Sc4FeRu3In4 (Imm2)

This crystal was built from ScRuIn (I4mm) by replacing 25% of the Ru by Fe in an ordered pattern.

The geometry is from PBEsol (420 eV cutoff) under symmetry constraints. Single-point runs followed with the hybrid HSE06. Values from the machine-learned potential PET-OMat-S and r2SCAN follow a separate relaxation.

Computing times, on virtual CPUs of a shared AMD EPYC server
Method | k-points | One run
PBEsol | 7×7×7 | 96 s on 2 CPUs
r2SCAN | 7×7×7 | 2.1 min on 1 CPU
HSE06 | 4×4×4 | 1.8 min on 2 CPUs
PET-OMat-S | n/a | under 1 s on 1 CPU
One run is the wall time to compute the 12-atom cell from scratch, at fixed geometry with those k-points, plus any analysis of its bands, orbitals and charges, which differs between methods.

The properties listed below are for a state with no moment on Fe. A review of the runs doubts the band gap, formation energy and volume per atom from r2SCAN and HSE06, as a missing or small moment may come from starting with too little spin, or none.

data_Sc4FeRu3In4
_symmetry_space_group_name_H-M 'Imm2'
_symmetry_Int_Tables_number 44
_cell_length_a 4.69
_cell_length_b 9.376
_cell_length_c 9.522
_cell_angle_alpha 90
_cell_angle_beta 90
_cell_angle_gamma 90
loop_
_atom_site_label
_atom_site_fract_x
_atom_site_fract_y
_atom_site_fract_z
Sc1 0 0 0.0008
Sc2 0 0.2517 0.5007
Sc3 0 0.5 0.0013
Fe1 0.5 0 0.1391
Ru1 0 0.2494 0.1411
Ru2 0 0 0.6427
In1 0 0.2539 0.8046
In2 0 0 0.3037
In3 0 0.5 0.3064

Property | PBEsol | HSE06 | PET-OMat-S | r2SCAN
Band gap (eV) | 0.05 | 0.78 | n/a | 0.28
Formation energy (eV/atom) | −0.363 | n/a | −0.326 | −0.383
Volume per atom (Å³) | 17.44 | n/a | 18.29 | 17.89
Bulk modulus (GPa) | n/a | n/a | 101 | 120
Shear modulus (GPa) | n/a | n/a | 49 | 65
Debye temperature from elasticity (K) | n/a | n/a | 322 | 369

The PBEsol gap is so narrow that the bands may be crossed or inverted.

At 0 K, r2SCAN finds no imaginary vibration at the zone centre. Its PBEsol energy of mixing from ScRuIn and ScFeIn in the I4mm structure is +4 meV/atom.